Relaxed structures: SrMnSb2

Films of SrMnSb2 with (101) faces were cut to different thicknesses. Each has the bulk's composition, and bare surfaces. The in-plane lattice was held at the bulk's, and all atoms relaxed.

The (101) surface of SrMnSb2 (P4/nmm), 4.1 Å film, spin-polarized, not the ground state, relaxed in PBEsol:
8
Lattice="11.8003 0 0 0 4.3671 0 0 0 16.14" pbc="T T F"
Sb 9.742 0 6.345
Sb 4.798 0 7.094
Mn 10.741 2.184 7.264
Sr 7.485 2.184 7.595
Sr 1.891 0 8.545
Mn 10.435 0 8.876
Sb 4.578 2.184 9.046
Sb 11.434 2.184 9.795

The (101) surface of SrMnSb2 (P4/nmm), 8.1 Å film, spin-polarized, not the ground state, relaxed in PBEsol:
16
Lattice="11.8003 0 0 0 4.3671 0 0 0 20.197" pbc="T T F"
Sb 4.526 0 6.929
Sb 9.95 0 7.16
Sr 7.222 2.184 7.338
Mn 10.455 2.184 8.345
Sr 1.569 0 8.351
Sb 4.237 2.184 8.851
Sb 7.697 0 9.726
Mn 10.425 0 9.827
Mn 9.135 2.184 10.37
Sb 0.063 2.184 10.471
Sb 3.524 0 11.346
Sr 6.191 2.184 11.846
Mn 9.105 0 11.852
Sr 0.538 0 12.859
Sb 9.61 2.184 13.038
Sb 3.234 2.184 13.269

The (101) surface of SrMnSb2 (P4/nmm), 12.2 Å film, spin-polarized, not the ground state, relaxed in PBEsol:
24
Lattice="11.8003 0 0 0 4.3671 0 0 0 24.2541" pbc="T T F"
Sb 10.148 0 6.785
Sb 5.07 0 7.019
Sr 1.885 0 7.991
Sr 7.651 2.184 7.988
Mn 10.724 2.184 7.967
Sb 4.415 2.184 8.838
Mn 10.531 0 9.384
Sb 0.422 2.184 9.996
Mn 9.716 2.184 10.592
Sb 8.339 0 10.852
Sb 3.373 0 11.198
Sr 5.981 2.184 11.812
Sr 0.163 0 12.442
Sb 2.771 2.184 13.056
Sb 9.606 2.184 13.402
Mn 8.228 0 13.662
Sb 5.722 0 14.258
Mn 7.414 2.184 14.87
Sb 1.729 0 15.416
Mn 7.221 0 16.287
Sr 10.294 0 16.266
Sr 4.259 2.184 16.263
Sb 1.074 2.184 17.236
Sb 7.796 2.184 17.469
